Relaxed structures: Co3Al4

Films of Co3Al4 with (10-11) faces were cut to different thicknesses. Each has the bulk's composition, and bare surfaces. The in-plane lattice was held at the bulk's, and all atoms relaxed.

Co3Al4 (R-3m), relaxed in PBEsol:
{"group": "R-3m", "cell": {"a": 3.998, "c": 19.179}, "sites": [["Al", "6c", 0, 0, 0.1287], ["Al", "6c", 0, 0, 0.3811], ["Co", "3a", 0, 0, 0], ["Co", "6c", 0, 0, 0.255]]}

Co3Al4 (R-3m), relaxed in r2SCAN+rVV10:
{"group": "R-3m", "cell": {"a": 3.994, "c": 19.161}, "sites": [["Al", "6c", 0, 0, 0.1287], ["Al", "6c", 0, 0, 0.381], ["Co", "3a", 0, 0, 0], ["Co", "6c", 0, 0, 0.2551]]}

The (10-11) surface of Co3Al4 (R-3m), 3.4 Å film, spin-polarized, relaxed in r2SCAN:
7
Lattice="6.8046 0.0008 0 -1.1766 3.8239 0 0 0 15.597" pbc="T T F"
Al 4.454 3.463 6.578
Co 1.02 0.314 6.976
Al 3.313 1.019 7.556
Co 5.628 1.732 7.799
Al 1.138 2.443 8.042
Co 3.43 3.149 8.621
Al 5.625 3.824 9.019

The (10-11) surface of Co3Al4 (R-3m), 3.4 Å film, spin-polarized, relaxed in PBEsol:
7
Lattice="6.7971 -0.0001 0 -1.1758 3.8213 0 0 0 15.597" pbc="T T F"
Al 4.487 3.472 6.552
Co 1.027 0.316 7.062
Al 3.313 1.019 7.546
Co 5.621 1.73 7.799
Al 1.132 2.44 8.051
Co 3.418 3.143 8.535
Al 5.58 3.808 9.046

The (10-11) surface of Co3Al4 (R-3m), 3.4 Å film, spin-polarized, relaxed in r2SCAN+rVV10:
7
Lattice="6.7903 0.0001 0 -1.1745 3.8171 0 0 0 15.597" pbc="T T F"
Al 4.44 3.455 6.573
Co 1.015 0.312 6.978
Al 3.305 1.017 7.553
Co 5.616 1.728 7.799
Al 1.137 2.439 8.044
Co 3.426 3.143 8.619
Al 0.001 0 9.024

The (10-11) surface of Co3Al4 (R-3m), 6.8 Å film, spin-polarized, relaxed in r2SCAN:
14
Lattice="6.8046 0.0008 0 -1.1766 3.8239 0 0 0 19.0044" pbc="T T F"
Al 4.435 3.458 6.617
Co 1.018 0.313 6.915
Al 3.294 1.014 7.529
Co 5.639 1.735 7.755
Al 1.111 2.435 8.206
Co 3.381 3.133 8.671
Al 0.017 0.005 9.089
Al 4.434 1.364 9.916
Co -0.107 2.06 10.334
Al 2.163 2.759 10.799
Co 4.439 3.459 11.249
Al 1.156 0.356 11.475
Co 3.432 1.056 12.089
Al 5.644 1.737 12.387

The (10-11) surface of Co3Al4 (R-3m), 6.8 Å film, spin-polarized, relaxed in PBEsol:
14
Lattice="6.7971 -0.0001 0 -1.1758 3.8213 0 0 0 19.0044" pbc="T T F"
Al 4.491 3.473 6.599
Co 1.037 0.319 7.006
Al 3.298 1.015 7.488
Co 5.635 1.734 7.755
Al 1.114 2.434 8.225
Co 3.401 3.138 8.643
Al 0.047 0.015 9.112
Al 4.398 1.353 9.893
Co -0.131 2.051 10.362
Al 2.155 2.755 10.78
Co 4.432 3.455 11.249
Al 1.147 0.353 11.516
Co 3.409 1.049 11.998
Al 5.576 1.716 12.406

The (10-11) surface of Co3Al4 (R-3m), 6.8 Å film, spin-polarized, relaxed in r2SCAN+rVV10:
14
Lattice="6.7903 0.0001 0 -1.1745 3.8171 0 0 0 19.0044" pbc="T T F"
Al 4.423 3.45 6.615
Co 1.014 0.312 6.919
Al 3.286 1.011 7.528
Co 5.627 1.731 7.758
Al 1.109 2.43 8.209
Co 3.375 3.128 8.672
Al 0.02 0.006 9.089
Al 4.421 1.36 9.915
Co -0.108 2.056 10.333
Al 2.158 2.753 10.796
Co 4.43 3.452 11.246
Al 1.155 0.355 11.477
Co 3.427 1.055 12.085
Al 5.634 1.734 12.39

The (10-11) surface of Co3Al4 (R-3m), 10.2 Å film, spin-polarized, relaxed in r2SCAN:
21
Lattice="6.8046 0.0008 0 -1.1766 3.8239 0 0 0 22.4118" pbc="T T F"
Al 4.47 3.468 6.615
Co 1.037 0.319 6.942
Al 3.308 1.018 7.511
Co 5.646 1.737 7.762
Al 1.118 2.437 8.22
Co 3.4 3.139 8.652
Al 0.06 0.018 9.106
Al 4.401 1.354 9.921
Co -0.15 2.047 10.327
Al 2.123 2.746 10.765
Co 4.451 3.463 11.206
Al 1.151 0.354 11.647
Co 3.424 1.053 12.085
Al 5.678 1.747 12.491
Al 3.214 3.082 13.306
Co 5.502 3.786 13.76
Al 2.156 0.663 14.192
Co 4.432 1.364 14.65
Al -0.034 2.083 14.901
Co 2.236 2.781 15.47
Al 4.432 3.457 15.796

The (10-11) surface of Co3Al4 (R-3m), 10.2 Å film, spin-polarized, relaxed in PBEsol:
21
Lattice="6.7971 -0.0001 0 -1.1758 3.8213 0 0 0 22.4118" pbc="T T F"
Al 4.479 3.47 6.606
Co 1.033 0.318 7.002
Al 3.297 1.014 7.497
Co 5.635 1.734 7.758
Al 1.114 2.434 8.213
Co 3.402 3.138 8.649
Al 0.078 0.024 9.118
Al 4.395 1.352 9.907
Co -0.153 2.044 10.345
Al 2.119 2.744 10.75
Co 4.446 3.459 11.206
Al 1.15 0.354 11.662
Co 3.423 1.053 12.067
Al 5.671 1.745 12.504
Al 3.192 3.074 13.294
Co 5.489 3.78 13.762
Al 2.156 0.663 14.198
Co 4.432 1.364 14.654
Al -0.027 2.083 14.915
Co 2.237 2.78 15.41
Al 4.412 3.449 15.805

The (10-11) surface of Co3Al4 (R-3m), 10.2 Å film, spin-polarized, relaxed in r2SCAN+rVV10:
21
Lattice="6.7903 0.0001 0 -1.1745 3.8171 0 0 0 22.4118" pbc="T T F"
Al 4.458 3.461 6.617
Co 1.035 0.318 6.949
Al 3.301 1.016 7.512
Co 5.636 1.734 7.767
Al 1.118 2.433 8.225
Co 3.396 3.134 8.657
Al 0.064 0.02 9.109
Al 4.389 1.35 9.922
Co -0.151 2.043 10.329
Al 2.118 2.741 10.765
Co 4.441 3.456 11.206
Al 1.149 0.353 11.647
Co 3.417 1.052 12.083
Al 5.668 1.744 12.49
Al 3.203 3.075 13.302
Co 5.486 3.777 13.754
Al 2.149 0.661 14.186
Co 4.421 1.36 14.645
Al -0.035 2.079 14.899
Co 2.232 2.776 15.463
Al 4.424 3.451 15.795
